Relaxed structures: InSe

The crystal structure of InSe was changed from R3m to NiAs type or zinc blende. The composition was held, and the atoms and the lattice relaxed within each structure's symmetry.

InSe (R3m), relaxed in RPBE+D3 (GPAW):
{"group": "R3m", "cell": {"a": 4.085, "c": 25.056}, "sites": [["In", "3a", 0, 0, 0.0003], ["In", "3a", 0, 0, 0.1119], ["Se", "3a", 0, 0, 0.6164], ["Se", "3a", 0, 0, 0.8291]]}

InSe (R3m), relaxed in vdW-DF-cx (SIESTA):
{"group": "R3m", "cell": {"a": 4.061, "c": 24.779}, "sites": [["In", "3a", 0, 0, 0.0004], ["In", "3a", 0, 0, 0.8874], ["Se", "3a", 0, 0, 0.1684], ["Se", "3a", 0, 0, 0.3861]]}

InSe (P63/mmc), unstable to distortion according to a learned potential, relaxed in r2SCAN+D4 (VASP):
{"group": "P6_3/mmc", "cell": {"a": 3.996, "c": 7.246}, "sites": [["In", "2a", 0, 0, 0], ["Se", "2c", "1/3", "2/3", 0.25]]}

InSe (P63/mmc), unstable to distortion according to a learned potential, relaxed in vdW-DF-cx (SIESTA):
{"group": "P6_3/mmc", "cell": {"a": 4.037, "c": 7.313}, "sites": [["In", "2a", 0, 0, 0], ["Se", "2c", "1/3", "2/3", 0.25]]}

InSe (F-43m), unstable to distortion according to a learned potential, relaxed in RPBE+D3 (GPAW):
{"group": "F-43m", "cell": {"a": 6.583}, "sites": [["In", "4a", 0, 0, 0], ["Se", "4d", 0.25, 0.25, 0.75]]}

InSe (F-43m), unstable to distortion according to a learned potential, relaxed in vdW-DF-cx (SIESTA):
{"group": "F-43m", "cell": {"a": 6.554}, "sites": [["In", "4a", 0, 0, 0], ["Se", "4d", 0.25, 0.25, 0.75]]}
